Crystal record: Sr3Co2S5Cl2 (I4/mmm)

Sr3Co2S5Cl2 was derived from Sr3Co2O5Cl2 (I4/mmm) by replacing O by S.

How was it computed?
The geometry is from rev-vdW-DF2 (VASP, 520 eV cutoff) under symmetry constraints.

Computing times, on virtual CPUs of a shared server
Method | k-points | One run
rev-vdW-DF2 (VASP) | 7×7×7 | 4.2 min on 8 CPUs
revTPSS (VASP) | 7×7×7 | 9.5 min on 8 CPUs
One run is the wall time to compute the 12-atom cell from scratch, at fixed geometry with those k-points, plus any analysis of its bands, orbitals and charges, which differs between methods.

A machine-learned potential finds that this structure, once disturbed, distorts and gains at least 12 meV per atom. The density of states is a broadened average over interpolated bands, and can be 20% or more from the value at the Fermi level itself. The orbitals' densities at the program's own Fermi level add up to more than the rev-vdW-DF2 density of states. Two such values in three are over 10% too low, and some by half. The properties listed below are for a state with no moment on Co. The formation energy's elemental references include the S8 molecule. The k-mesh alone can make changes of about 3% in the density of states, so its trend here is hardly resolved.

Where are the atoms?
The crystal is tetragonal (I4/mmm). Its primitive cell in fractional coordinates:
a, b, c = 4.276, 4.276, 14.149 Å; α, β, γ = 98.69°, 81.31°, 90°
S 0.6019 0.8981 0.7962
S 0.3981 0.1019 0.2038
S 0.1019 0.3981 0.7962
S 0.5 0.5 0
S 0.8981 0.6019 0.2038
Cl 0.7124 0.2876 0.5753
Cl 0.2876 0.7124 0.4247
Co 0.4213 0.5787 0.1573
Co 0.5787 0.4213 0.8427
Sr 0.1781 0.8219 0.6439
Sr 0.8219 0.1781 0.3561
Sr 0 0 0

What does the calculation predict?
Property | rev-vdW-DF2
Formation energy (eV/atom) | −1.497
Volume per atom (Å³) | 21.06
Density of states within 0.4 eV of E_F (states/eV per atom) | 0.57

It has no band gap in rev-vdW-DF2, and the states at the Fermi level are mainly Co d and S p.